Relaxed structures: Nb2CuAl3

Films of Nb2CuAl3 with (10-10) faces were cut to different thicknesses. Each has the bulk's composition, and bare surfaces. Indices refer to the conventional cell of the ordered crystal (P63/mmc). The in-plane lattice was held at the bulk's, and all atoms relaxed.

Nb2CuAl3 (P63/mmc), relaxed in r2SCAN+rVV10:
{"group": "P6_3/mmc", "cell": {"a": 5.114, "c": 7.945}, "sites": [["Al", "6h", 0.1691, 0.3383, 0.75], ["Cu", "2a", 0, 0, 0], ["Nb", "4f", "1/3", "2/3", 0.0689]]}

The (10-10) surface of Nb2CuAl3 (P63/mmc), 4.4 Å film, relaxed in r2SCAN:
12
Lattice="5.1253 0 0 0 7.9582 0 0 0 15.9961" pbc="T T F"
Al 2.563 1.99 6.426
Nb 0 0.544 6.8
Nb 0 3.435 6.8
Al 1.254 5.969 7.152
Al 3.872 5.969 7.152
Cu 2.563 0 7.998
Cu 2.563 3.979 7.998
Al 1.254 1.99 8.844
Al 3.872 1.99 8.844
Nb 0 4.523 9.196
Nb 0 7.415 9.196
Al 2.563 5.969 9.57

The (10-10) surface of Nb2CuAl3 (P63/mmc), 4.4 Å film, relaxed in PBEsol:
12
Lattice="5.1081 0 0 0 7.9058 0 0 0 15.9961" pbc="T T F"
Al 2.554 1.976 6.435
Nb 0 0.559 6.83
Nb 0 3.394 6.83
Al 1.253 5.929 7.111
Al 3.855 5.929 7.111
Cu 2.554 0 7.998
Cu 2.554 3.953 7.998
Al 1.253 1.976 8.885
Al 3.855 1.976 8.885
Nb 0 4.512 9.166
Nb 0 7.347 9.166
Al 2.554 5.929 9.562

The (10-10) surface of Nb2CuAl3 (P63/mmc), 4.4 Å film, relaxed in r2SCAN+rVV10:
12
Lattice="5.1143 0 0 0 7.9451 0 0 0 15.9961" pbc="T T F"
Al 2.557 1.986 6.425
Nb 0 0.545 6.8
Nb 0 3.427 6.8
Al 1.252 5.959 7.149
Al 3.862 5.959 7.149
Cu 2.557 0 7.998
Cu 2.557 3.973 7.998
Al 1.252 1.986 8.847
Al 3.862 1.986 8.847
Nb 0 4.518 9.197
Nb 0 7.4 9.197
Al 2.557 5.959 9.572

The (10-10) surface of Nb2CuAl3 (P63/mmc), 8.8 Å film, relaxed in r2SCAN:
24
Lattice="5.1253 0 0 0 7.9582 0 0 0 20.4199" pbc="T T F"
Al 2.563 1.99 6.326
Nb 0 0.635 6.772
Nb 0 3.344 6.772
Al 1.216 5.969 7.155
Al 3.909 5.969 7.155
Cu 2.563 3.993 7.925
Cu 2.563 7.944 7.925
Al 1.287 1.99 8.792
Al 3.838 1.99 8.792
Nb 0 4.502 9.43
Al 2.563 5.969 9.42
Nb 0 7.435 9.43
Nb 2.563 0.523 10.99
Al 0 1.99 11
Nb 2.563 3.456 10.99
Al 1.275 5.969 11.628
Al 3.85 5.969 11.628
Cu 0 0.014 12.495
Cu 0 3.965 12.495
Al 1.346 1.99 13.265
Al 3.779 1.99 13.265
Nb 2.563 4.614 13.648
Nb 2.563 7.323 13.648
Al 0 5.969 14.094

The (10-10) surface of Nb2CuAl3 (P63/mmc), 8.8 Å film, relaxed in PBEsol:
24
Lattice="5.1081 0 0 0 7.9058 0 0 0 20.4199" pbc="T T F"
Al 2.554 1.976 6.31
Nb 0 0.642 6.803
Nb 0 3.311 6.803
Al 1.214 5.929 7.138
Al 3.894 5.929 7.138
Cu 2.554 3.964 7.937
Cu 2.554 7.894 7.937
Al 1.285 1.976 8.803
Al 3.823 1.976 8.803
Nb 0 4.478 9.431
Al 2.554 5.929 9.415
Nb 0 7.381 9.431
Nb 2.554 0.525 10.989
Al 0 1.976 11.005
Nb 2.554 3.428 10.989
Al 1.269 5.929 11.617
Al 3.839 5.929 11.617
Cu 0 0.012 12.483
Cu 0 3.941 12.483
Al 1.34 1.976 13.282
Al 3.768 1.976 13.282
Nb 2.554 4.594 13.617
Nb 2.554 7.264 13.617
Al 0 5.929 14.109

The (10-10) surface of Nb2CuAl3 (P63/mmc), 8.8 Å film, relaxed in r2SCAN+rVV10:
24
Lattice="5.1143 0 0 0 7.9451 0 0 0 20.4199" pbc="T T F"
Al 2.557 1.986 6.327
Nb 0 0.632 6.776
Nb 0 3.34 6.776
Al 1.215 5.959 7.158
Al 3.9 5.959 7.158
Cu 2.557 3.986 7.933
Cu 2.557 7.932 7.933
Al 1.285 1.986 8.795
Al 3.83 1.986 8.795
Nb 0 4.494 9.431
Al 2.557 5.959 9.422
Nb 0 7.424 9.431
Nb 2.557 0.521 10.988
Al 0 1.986 10.998
Nb 2.557 3.451 10.988
Al 1.272 5.959 11.625
Al 3.842 5.959 11.625
Cu 0 0.013 12.487
Cu 0 3.959 12.487
Al 1.342 1.986 13.262
Al 3.772 1.986 13.262
Nb 2.557 4.605 13.644
Nb 2.557 7.313 13.644
Al 0 5.959 14.092

The (10-10) surface of Nb2CuAl3 (P63/mmc), 13.3 Å film, relaxed in r2SCAN:
36
Lattice="5.1253 0 0 0 7.9582 0 0 0 24.8436" pbc="T T F"
Al 2.563 1.99 6.309
Nb 0 0.632 6.753
Nb 0 3.347 6.753
Al 1.214 5.969 7.164
Al 3.911 5.969 7.164
Cu 2.563 3.997 7.919
Cu 2.563 7.94 7.919
Al 1.288 1.99 8.765
Al 3.837 1.99 8.765
Nb 0 4.496 9.441
Al 2.563 5.969 9.432
Nb 0 7.441 9.441
Al 0 1.99 10.948
Nb 2.563 0.551 10.964
Nb 2.563 3.428 10.964
Al 1.302 5.969 11.642
Al 3.824 5.969 11.642
Cu 0 0 12.422
Cu 0 3.979 12.422
Al 1.302 1.99 13.201
Al 3.824 1.99 13.201
Nb 2.563 4.53 13.88
Al 0 5.969 13.896
Nb 2.563 7.407 13.88
Nb 0 0.517 15.402
Al 2.563 1.99 15.412
Nb 0 3.462 15.402
Al 1.288 5.969 16.078
Al 3.837 5.969 16.078
Cu 2.563 0.018 16.924
Cu 2.563 3.961 16.924
Al 1.214 1.99 17.68
Al 3.911 1.99 17.68
Nb 0 4.611 18.091
Nb 0 7.326 18.091
Al 2.563 5.969 18.535

The (10-10) surface of Nb2CuAl3 (P63/mmc), 13.3 Å film, relaxed in PBEsol:
36
Lattice="5.1081 0 0 0 7.9058 0 0 0 24.8436" pbc="T T F"
Al 2.554 1.976 6.301
Nb 0 0.637 6.787
Nb 0 3.316 6.787
Al 1.211 5.929 7.155
Al 3.897 5.929 7.155
Cu 2.554 3.969 7.943
Cu 2.554 7.89 7.943
Al 1.285 1.976 8.78
Al 3.823 1.976 8.78
Al 2.554 5.929 9.436
Nb 0 4.473 9.452
Nb 0 7.386 9.452
Nb 2.554 0.549 10.971
Al 0 1.976 10.952
Nb 2.554 3.403 10.971
Al 1.299 5.929 11.643
Al 3.809 5.929 11.643
Cu 0 0 12.422
Cu 0 3.953 12.422
Al 1.299 1.976 13.201
Al 3.809 1.976 13.201
Nb 2.554 4.502 13.872
Al 0 5.929 13.892
Nb 2.554 7.356 13.872
Nb 0 0.52 15.391
Al 2.554 1.976 15.407
Nb 0 3.433 15.391
Al 1.285 5.929 16.064
Al 3.823 5.929 16.064
Cu 2.554 0.016 16.901
Cu 2.554 3.937 16.901
Al 1.211 1.976 17.689
Al 3.897 1.976 17.689
Nb 0 4.59 18.057
Nb 0 7.269 18.057
Al 2.554 5.929 18.543

The (10-10) surface of Nb2CuAl3 (P63/mmc), 13.3 Å film, relaxed in r2SCAN+rVV10:
36
Lattice="5.1143 0 0 0 7.9451 0 0 0 24.8436" pbc="T T F"
Al 2.557 1.986 6.315
Nb 0 0.63 6.761
Nb 0 3.343 6.761
Al 1.213 5.959 7.171
Al 3.901 5.959 7.171
Cu 2.557 3.989 7.933
Cu 2.557 7.928 7.933
Al 1.286 1.986 8.772
Al 3.829 1.986 8.772
Nb 0 4.489 9.448
Al 2.557 5.959 9.438
Nb 0 7.429 9.448
Nb 2.557 0.549 10.967
Al 0 1.986 10.95
Nb 2.557 3.424 10.967
Al 1.299 5.959 11.644
Al 3.815 5.959 11.644
Cu 0 0 12.422
Cu 0 3.973 12.422
Al 1.299 1.986 13.199
Al 3.815 1.986 13.199
Nb 2.557 4.521 13.877
Al 0 5.959 13.893
Nb 2.557 7.396 13.877
Nb 0 0.516 15.396
Al 2.557 1.986 15.406
Nb 0 3.456 15.396
Al 1.286 5.959 16.072
Al 3.829 5.959 16.072
Cu 2.557 0.017 16.911
Cu 2.557 3.956 16.911
Al 1.213 1.986 17.673
Al 3.901 1.986 17.673
Nb 0 4.602 18.083
Nb 0 7.315 18.083
Al 2.557 5.959 18.529
